Tetragonal W2Au3Zn from first principles

This crystal was built from W2Ir3Zn (P4/mmm) by replacing Ir by Au.

Structure relaxed by r2SCAN in our DFT code. Relaxed separately: PBEsol (our DFT code).

Computing times, on virtual CPUs of a shared AMD EPYC server
Method | k-points | One run
r2SCAN (our DFT code) | 14×14×4 | 64 s on 1 CPU
PBEsol (our DFT code) | 14×14×4 | 50 s on 1 CPU
MVS (VASP) | 14×14×4 | not given
MS2 (VASP) | 14×14×4 | not given
HSE06 (our DFT code) | 11×11×3 | 37 s on 6 CPUs
HISS (our DFT code) | 11×11×3 | 38 s on 6 CPUs
One run is the wall time to compute the 6-atom cell from scratch, at fixed geometry with those k-points, plus any analysis of its bands, orbitals and charges, which differs between methods.

A machine-learned potential finds that this structure, once disturbed, distorts and gains at least 11 meV per atom. The plasma energy is the unscreened one, from the bands' slopes on the Fermi surface, which was sampled on a fine grid of its own, and not on the k-mesh. It is not the plasmon's energy, which is shifted by transitions between bands. Among metals that have been measured, Drude fits to optical data mostly come within 10% of such values for simple and noble metals. They are up to about 40% lower for transition metals and their compounds, and lower still for strongly correlated ones. The mean over directions is a root mean square, and can be far from the value in any one direction: here the values in the basal plane and along c differ by a factor of up to 1.7. Spin-orbit coupling can matter with Au and W: in tests on metals with 5d elements, it lowered the plasma energy by 5% typically and 17% at most. The product ρλ of resistivity and mean free path follows from the Fermi surface alone, which was sampled on a fine grid of its own, and not on the k-mesh. It assumes one mean free path λ for all electrons, and gives neither ρ nor λ by itself. The smaller it is, the less resistivity a thin film's or wire's surfaces add. As a guide to real films it is rough: among metals that have been measured, fits to resistivity against thickness match it for some, and are larger for most, at times tenfold. The mean over directions is a harmonic one, and can be far from the value in any one direction: here the values in the basal plane and along c differ by a factor of up to 3.2. Spin-orbit coupling can matter with Au and W: in tests on W and Pt, it raised ρλ by 10 to 25%.

data_W2Au3Zn
_symmetry_space_group_name_H-M 'P4/mmm'
_symmetry_Int_Tables_number 123
_cell_length_a 2.779
_cell_length_b 2.779
_cell_length_c 12.446
_cell_angle_alpha 90
_cell_angle_beta 90
_cell_angle_gamma 90
loop_
_atom_site_label
_atom_site_fract_x
_atom_site_fract_y
_atom_site_fract_z
Zn1 0 0 0.5
W1 0 0 0.1713
Au1 0.5 0.5 0
Au2 0.5 0.5 0.3397

At 0 K, PBEsol finds no imaginary vibration at the zone centre, though the machine-learned potential PET-OMat-S finds it unstable, with imaginary vibration in a supercell of 24 atoms (down to 62i cm⁻¹). In r2SCAN it is unstable against its elements.

Property | Method and value
Formation energy (eV/atom) | r2SCAN gives 0.286, PBEsol gives 0.213
Volume per atom (Å³) | r2SCAN gives 16.03, PBEsol gives 15.77
Drude plasma energy (mean over directions), in eV | r2SCAN gives 6.11, PBEsol gives 6.13
Resistivity times mean free path, ρλ (mean over directions), in 10⁻¹⁶ Ω m² | r2SCAN gives 8.92, PBEsol gives 8.64

It has no band gap in r2SCAN. It has none in HSE06 or HISS either.